Relaxed structures: Ca4RhAg3

Films of Ca4RhAg3 with (10-10) faces were cut to different thicknesses. Each has the bulk's composition, and bare surfaces. Indices refer to the conventional cell of the ordered crystal (R-3m). On the cubic axes of the simpler crystal in which Rh and Ag aren't told apart, (10-10) is of the type {211}. The in-plane lattice was held at the bulk's, and all atoms relaxed.

The (10-10) surface of Ca4RhAg3 (R-3m), 4.4 Å film, relaxed in r2SCAN:
24
Lattice="5.1124 0 0 0 24.9731 0 0 0 15.919" pbc="T T F"
Ca 2.556 23.432 5.843
Ca 2.556 6.047 6.145
Ca 2.556 17.578 6.459
Ca 2.556 10.164 6.556
Ag 2.556 14.675 6.662
Ag 2.556 3.044 7.02
Ca 0 0.996 7.233
Ag 2.556 20.859 7.39
Ag 0 22.654 7.503
Ca 0 13.747 7.623
Rh 2.556 0.362 7.792
Ag 0 4.162 7.96
Rh 0 16.649 7.96
Rh 2.556 7.963 8.127
Ca 0 19.551 8.296
Ag 0 10.644 8.416
Ag 2.556 12.439 8.529
Ca 0 7.329 8.686
Ag 2.556 5.28 8.899
Ag 2.556 18.622 9.257
Ca 2.556 23.134 9.363
Ca 2.556 15.72 9.46
Ca 2.556 2.277 9.774
Ca 2.556 9.865 10.076

The (10-10) surface of Ca4RhAg3 (R-3m), 4.4 Å film, relaxed in PBEsol:
24
Lattice="5.0544 0 0 0 24.6834 0 0 0 15.919" pbc="T T F"
Ca 2.527 23.198 5.712
Ca 2.527 6.04 6.23
Ca 2.527 17.287 6.422
Ca 2.527 10.112 6.691
Ag 2.527 14.428 6.805
Ag 2.527 3.034 6.999
Ca 0 1.06 7.083
Ag 2.527 20.643 7.2
Ag 0 22.512 7.372
Rh 2.527 0.316 7.693
Ca 0 13.541 7.823
Ag 0 4.114 7.96
Rh 0 16.456 7.96
Ca 0 19.37 8.096
Rh 2.527 7.912 8.226
Ag 0 10.399 8.547
Ag 2.527 12.268 8.719
Ca 0 7.168 8.836
Ag 2.527 5.194 8.92
Ag 2.527 18.483 9.115
Ca 2.527 22.799 9.228
Ca 2.527 15.624 9.497
Ca 2.527 2.188 9.689
Ca 2.527 9.713 10.207

The (10-10) surface of Ca4RhAg3 (R-3m), 5.8 Å film, relaxed in r2SCAN:
32
Lattice="5.1124 0 0 0 24.9731 0 0 0 17.3785" pbc="T T F"
Ca 2.556 23.522 6.214
Ag 2.556 1.818 6.349
Ca 2.556 4.972 6.333
Ca 2.556 10.343 6.326
Ag 2.556 13.696 6.494
Ag 2.556 20.436 6.775
Ca 2.556 16.934 6.87
Rh 2.556 7.645 7.007
Ca 0 1.183 7.494
Ca 0 7.61 7.673
Ca 0 13.919 7.908
Ca 0 19.582 7.935
Ag 0 23.012 7.971
Ag 0 10.723 8.196
Ag 0 4.467 8.472
Rh 2.556 24.9 8.583
Rh 0 16.722 8.796
Ag 2.556 12.182 8.906
Ag 2.556 5.925 9.182
Ag 2.556 18.61 9.407
Ca 2.556 22.04 9.443
Ca 2.556 2.73 9.471
Ca 2.556 9.039 9.706
Ca 2.556 15.465 9.884
Rh 0 9.004 10.372
Ca 0 24.688 10.508
Ag 0 21.186 10.604
Ag 0 2.953 10.884
Ca 0 11.677 11.045
Ag 0 14.831 11.029
Ca 0 6.306 11.053
Ca 0 18.1 11.165

The (10-10) surface of Ca4RhAg3 (R-3m), 5.8 Å film, relaxed in PBEsol:
32
Lattice="5.0544 0 0 0 24.6834 0 0 0 17.3785" pbc="T T F"
Ca 2.527 23.278 6.229
Ca 2.527 4.944 6.315
Ag 2.527 1.829 6.38
Ca 2.527 10.295 6.374
Ag 2.527 13.589 6.57
Ag 2.527 20.234 6.799
Ca 2.527 16.769 6.882
Rh 2.527 7.606 6.984
Ca 0 1.158 7.529
Ca 0 7.524 7.701
Ca 0 19.364 7.946
Ca 0 13.727 7.961
Ag 0 22.731 7.975
Ag 0 10.589 8.248
Ag 0 4.41 8.423
Rh 2.527 24.592 8.596
Rh 0 16.547 8.783
Ag 2.527 12.046 8.956
Ag 2.527 5.867 9.13
Ca 2.527 2.728 9.417
Ag 2.527 18.408 9.404
Ca 2.527 21.774 9.433
Ca 2.527 8.932 9.678
Ca 2.527 15.298 9.85
Rh 0 8.85 10.394
Ca 0 24.37 10.496
Ag 0 20.905 10.58
Ag 0 2.867 10.809
Ca 0 6.161 11.005
Ag 0 14.627 10.998
Ca 0 11.512 11.064
Ca 0 17.861 11.15

The (10-10) surface of Ca4RhAg3 (R-3m), 7.3 Å film, relaxed in r2SCAN:
40
Lattice="5.1124 0 0 0 24.9731 0 0 0 18.8381" pbc="T T F"
Ag 2.556 14.226 6.244
Ca 2.556 5.416 6.411
Ca 2.556 17.324 6.368
Ca 2.556 10.732 6.459
Ca 2.556 23.973 6.647
Ag 2.556 2.203 6.65
Ag 2.556 20.769 6.692
Rh 2.556 8.034 7.173
Ca 0 13.671 7.515
Ca 0 7.688 7.92
Rh 0 16.566 7.902
Ca 0 19.474 7.903
Ag 0 22.709 7.856
Ag 0 4.285 7.996
Ca 0 1.071 8.106
Ag 0 10.724 8.38
Ca 2.556 15.602 9.164
Rh 2.556 0 9.419
Ca 2.556 3.133 9.415
Ag 2.556 6.348 9.419
Ag 2.556 12.487 9.419
Ag 2.556 18.625 9.419
Ca 2.556 21.84 9.423
Ca 2.556 9.371 9.674
Ag 0 14.249 10.458
Ca 0 23.902 10.732
Ag 0 20.688 10.842
Ca 0 5.499 10.935
Rh 0 8.407 10.936
Ca 0 17.285 10.919
Ag 0 2.264 10.982
Ca 0 11.302 11.323
Rh 2.556 16.939 11.666
Ag 2.556 4.204 12.146
Ca 2.556 1 12.191
Ag 2.556 22.77 12.188
Ca 2.556 14.242 12.379
Ca 2.556 19.557 12.427
Ca 2.556 7.649 12.471
Ag 2.556 10.747 12.594

The (10-10) surface of Ca4RhAg3 (R-3m), 7.3 Å film, relaxed in PBEsol:
40
Lattice="5.0544 0 0 0 24.6834 0 0 0 18.8381" pbc="T T F"
Ag 2.527 14.12 6.344
Ca 2.527 5.351 6.448
Ca 2.527 17.167 6.407
Ca 2.527 10.64 6.492
Ag 2.527 2.192 6.687
Ag 2.527 20.559 6.717
Ca 2.527 23.71 6.662
Rh 2.527 7.968 7.195
Ca 0 13.473 7.585
Rh 0 16.376 7.903
Ca 0 19.274 7.907
Ag 0 22.451 7.861
Ag 0 4.217 8.011
Ca 0 7.543 7.975
Ca 0 1.055 8.115
Ag 0 10.532 8.363
Ca 2.527 15.425 9.168
Rh 2.527 0 9.419
Ca 2.527 3.087 9.421
Ag 2.527 6.261 9.425
Ag 2.527 12.342 9.419
Ag 2.527 18.423 9.413
Ca 2.527 21.596 9.417
Ca 2.527 9.259 9.67
Ag 0 14.151 10.475
Ca 0 23.629 10.723
Ag 0 20.467 10.827
Ca 0 5.41 10.931
Rh 0 8.307 10.935
Ca 0 17.14 10.863
Ag 0 2.232 10.977
Ca 0 11.21 11.253
Rh 2.527 16.716 11.643
Ag 2.527 4.124 12.121
Ca 2.527 0.973 12.176
Ag 2.527 22.492 12.151
Ca 2.527 14.043 12.346
Ca 2.527 7.517 12.431
Ca 2.527 19.332 12.39
Ag 2.527 10.563 12.494
